Relaxed structures: KNa2P

In KNa2P, every P atom was replaced by As or Sb. Each began in the structure of KNa2P, and the atoms and the lattice relaxed within its symmetry.

KNa2P (R3m), relaxed in OFR2 (VASP):
{"group": "R3m", "cell": {"a": 4.893, "c": 16.913}, "sites": [["K", "3a", 0, 0, 0.9998], ["Na", "3a", 0, 0, 0.5336], ["Na", "3a", 0, 0, 0.8108], ["P", "3a", 0, 0, 0.1979]]}

KNa2P (R3m), relaxed in WC (SIESTA):
{"group": "R3m", "cell": {"a": 4.944, "c": 17.005}, "sites": [["K", "3a", 0, 0, 0.0001], ["Na", "3a", 0, 0, 0.1899], ["Na", "3a", 0, 0, 0.4652], ["P", "3a", 0, 0, 0.8027]]}

KNa2As (R3m), relaxed in PBEsol (Quantum ESPRESSO):
{"group": "R3m", "cell": {"a": 5.037, "c": 17.163}, "sites": [["As", "3a", 0, 0, 0.8013], ["K", "3a", 0, 0, 0.0007], ["Na", "3a", 0, 0, 0.1911], ["Na", "3a", 0, 0, 0.4648]]}

KNa2As (R3m), relaxed in OFR2 (VASP):
{"group": "R3m", "cell": {"a": 4.983, "c": 16.934}, "sites": [["As", "3a", 0, 0, 0.8013], ["K", "3a", 0, 0, 0.0014], ["Na", "3a", 0, 0, 0.1908], ["Na", "3a", 0, 0, 0.4645]]}

KNa2As (R3m), relaxed in WC (SIESTA):
{"group": "R3m", "cell": {"a": 5.062, "c": 17.176}, "sites": [["As", "3a", 0, 0, 0.1992], ["K", "3a", 0, 0, 0.9998], ["Na", "3a", 0, 0, 0.534], ["Na", "3a", 0, 0, 0.8091]]}

KNa2Sb (R3m), relaxed in PBEsol (Quantum ESPRESSO):
{"group": "R3m", "cell": {"a": 5.32, "c": 17.487}, "sites": [["K", "3a", 0, 0, 0.9987], ["Na", "3a", 0, 0, 0.5332], ["Na", "3a", 0, 0, 0.8072], ["Sb", "3a", 0, 0, 0.203]]}

KNa2Sb (R3m), relaxed in OFR2 (VASP):
{"group": "R3m", "cell": {"a": 5.312, "c": 18.05}, "sites": [["K", "3a", 0, 0, 0.998], ["Na", "3a", 0, 0, 0.5336], ["Na", "3a", 0, 0, 0.8114], ["Sb", "3a", 0, 0, 0.1992]]}

KNa2Sb (R3m), relaxed in WC (SIESTA):
{"group": "R3m", "cell": {"a": 5.354, "c": 17.367}, "sites": [["K", "3a", 0, 0, 0.0007], ["Na", "3a", 0, 0, 0.1937], ["Na", "3a", 0, 0, 0.4686], ["Sb", "3a", 0, 0, 0.7949]]}

KNa2As (R3m), held on the lattice of KNa2P, relaxed in r2SCAN (VASP):
{"group": "R3m", "cell": {"a": 4.929, "c": 17.219}, "sites": [["As", "3a", 0, 0, 0.8018], ["K", "3a", 0, 0, 0.0019], ["Na", "3a", 0, 0, 0.1907], ["Na", "3a", 0, 0, 0.4635]]}

KNa2As (R3m), held on the lattice of KNa2P, relaxed in PBEsol (Quantum ESPRESSO):
{"group": "R3m", "cell": {"a": 4.916, "c": 16.945}, "sites": [["As", "3a", 0, 0, 0.2002], ["K", "3a", 0, 0, 0.9986], ["Na", "3a", 0, 0, 0.5372], ["Na", "3a", 0, 0, 0.8062]]}

KNa2As (R3m), held on the lattice of KNa2P, relaxed in OFR2 (VASP):
{"group": "R3m", "cell": {"a": 4.89, "c": 16.938}, "sites": [["As", "3a", 0, 0, 0.8009], ["K", "3a", 0, 0, 0.0017], ["Na", "3a", 0, 0, 0.1908], ["Na", "3a", 0, 0, 0.4645]]}

KNa2As (R3m), held on the lattice of KNa2P, relaxed in WC (SIESTA):
{"group": "R3m", "cell": {"a": 4.943, "c": 17.003}, "sites": [["As", "3a", 0, 0, 0.7994], ["K", "3a", 0, 0, 0.0011], ["Na", "3a", 0, 0, 0.1935], ["Na", "3a", 0, 0, 0.4639]]}
